Relaxed structures: MgSn5O6

In MgSn5O6, every Mg atom was replaced by Cu, Zn or Cd. Each began in the structure of MgSn5O6, and the atoms and the lattice relaxed within its symmetry.

MgSn5O6 (P4mm), unstable to distortion according to a learned potential, relaxed in vdW-DF-C09 (SIESTA):
{"group": "P4mm", "cell": {"a": 3.886, "c": 13.765}, "sites": [["Mg", "1b", 0.5, 0.5, 0.2893], ["O", "2c", 0, 0.5, 0.0038], ["O", "2c", 0, 0.5, 0.3222], ["O", "2c", 0, 0.5, 0.6633], ["Sn", "1a", 0, 0, 0.0872], ["Sn", "1a", 0, 0, 0.404], ["Sn", "1a", 0, 0, 0.7461], ["Sn", "1b", 0.5, 0.5, 0.5774], ["Sn", "1b", 0.5, 0.5, 0.9173]]}

CuSn5O6 (P4mm), relaxed in r2SCAN+D3(BJ) (VASP):
{"group": "P4mm", "cell": {"a": 3.8, "c": 13.755}, "sites": [["Cu", "1b", 0.5, 0.5, 0.291], ["O", "2c", 0, 0.5, 0.006], ["O", "2c", 0, 0.5, 0.3172], ["O", "2c", 0, 0.5, 0.6629], ["Sn", "1a", 0, 0, 0.092], ["Sn", "1a", 0, 0, 0.3982], ["Sn", "1a", 0, 0, 0.7456], ["Sn", "1b", 0.5, 0.5, 0.5777], ["Sn", "1b", 0.5, 0.5, 0.9233]]}

CuSn5O6 (P4mm), relaxed in vdW-DF-C09 (SIESTA):
{"group": "P4mm", "cell": {"a": 3.853, "c": 13.368}, "sites": [["Cu", "1b", 0.5, 0.5, 0.2798], ["O", "2c", 0, 0.5, 0.014], ["O", "2c", 0, 0.5, 0.3071], ["O", "2c", 0, 0.5, 0.6626], ["Sn", "1a", 0, 0, 0.1054], ["Sn", "1a", 0, 0, 0.3941], ["Sn", "1a", 0, 0, 0.7504], ["Sn", "1b", 0.5, 0.5, 0.5744], ["Sn", "1b", 0.5, 0.5, 0.9285]]}

ZnSn5O6 (P4mm), unstable to distortion according to a learned potential, relaxed in r2SCAN+D3(BJ) (VASP):
{"group": "P4mm", "cell": {"a": 3.819, "c": 14.088}, "sites": [["O", "2c", 0, 0.5, 0.0017], ["O", "2c", 0, 0.5, 0.3256], ["O", "2c", 0, 0.5, 0.6642], ["Sn", "1a", 0, 0, 0.0819], ["Sn", "1a", 0, 0, 0.4039], ["Sn", "1a", 0, 0, 0.7438], ["Sn", "1b", 0.5, 0.5, 0.5812], ["Sn", "1b", 0.5, 0.5, 0.9183], ["Zn", "1b", 0.5, 0.5, 0.2879]]}

ZnSn5O6 (P4mm), unstable to distortion according to a learned potential, relaxed in vdW-DF-C09 (SIESTA):
{"group": "P4mm", "cell": {"a": 3.874, "c": 13.576}, "sites": [["O", "2c", 0, 0.5, 0.0087], ["O", "2c", 0, 0.5, 0.3168], ["O", "2c", 0, 0.5, 0.6634], ["Sn", "1a", 0, 0, 0.0945], ["Sn", "1a", 0, 0, 0.4012], ["Sn", "1a", 0, 0, 0.7485], ["Sn", "1b", 0.5, 0.5, 0.5769], ["Sn", "1b", 0.5, 0.5, 0.9217], ["Zn", "1b", 0.5, 0.5, 0.2794]]}

CdSn5O6 (P4mm), relaxed in r2SCAN+D3(BJ) (VASP):
{"group": "P4mm", "cell": {"a": 3.82, "c": 14.071}, "sites": [["Cd", "1b", 0.5, 0.5, 0.2585], ["O", "2c", 0, 0.5, 0.0022], ["O", "2c", 0, 0.5, 0.3363], ["O", "2c", 0, 0.5, 0.6665], ["Sn", "1a", 0, 0, 0.0817], ["Sn", "1a", 0, 0, 0.4083], ["Sn", "1a", 0, 0, 0.7437], ["Sn", "1b", 0.5, 0.5, 0.5803], ["Sn", "1b", 0.5, 0.5, 0.9175]]}

CdSn5O6 (P4mm), relaxed in vdW-DF-C09 (SIESTA):
{"group": "P4mm", "cell": {"a": 3.908, "c": 13.614}, "sites": [["Cd", "1b", 0.5, 0.5, 0.255], ["O", "2c", 0, 0.5, 0.0072], ["O", "2c", 0, 0.5, 0.3272], ["O", "2c", 0, 0.5, 0.667], ["Sn", "1a", 0, 0, 0.0899], ["Sn", "1a", 0, 0, 0.4055], ["Sn", "1a", 0, 0, 0.7486], ["Sn", "1b", 0.5, 0.5, 0.5789], ["Sn", "1b", 0.5, 0.5, 0.9194]]}

CdSn5O6 (P4mm), held on the lattice of MgSn5O6, relaxed in r2SCAN+D3(BJ) (VASP):
{"group": "P4mm", "cell": {"a": 3.82, "c": 14.226}, "sites": [["Cd", "1b", 0.5, 0.5, 0.26], ["O", "2c", 0, 0.5, 0.0016], ["O", "2c", 0, 0.5, 0.3368], ["O", "2c", 0, 0.5, 0.6665], ["Sn", "1a", 0, 0, 0.0802], ["Sn", "1a", 0, 0, 0.4082], ["Sn", "1a", 0, 0, 0.743], ["Sn", "1b", 0.5, 0.5, 0.5811], ["Sn", "1b", 0.5, 0.5, 0.9176]]}

CdSn5O6 (P4mm), held on the lattice of MgSn5O6, relaxed in vdW-DF-C09 (SIESTA):
{"group": "P4mm", "cell": {"a": 3.886, "c": 13.776}, "sites": [["Cd", "1b", 0.5, 0.5, 0.255], ["O", "2c", 0, 0.5, 0.0067], ["O", "2c", 0, 0.5, 0.3282], ["O", "2c", 0, 0.5, 0.6669], ["Sn", "1a", 0, 0, 0.0893], ["Sn", "1a", 0, 0, 0.4057], ["Sn", "1a", 0, 0, 0.7481], ["Sn", "1b", 0.5, 0.5, 0.5789], ["Sn", "1b", 0.5, 0.5, 0.9194]]}
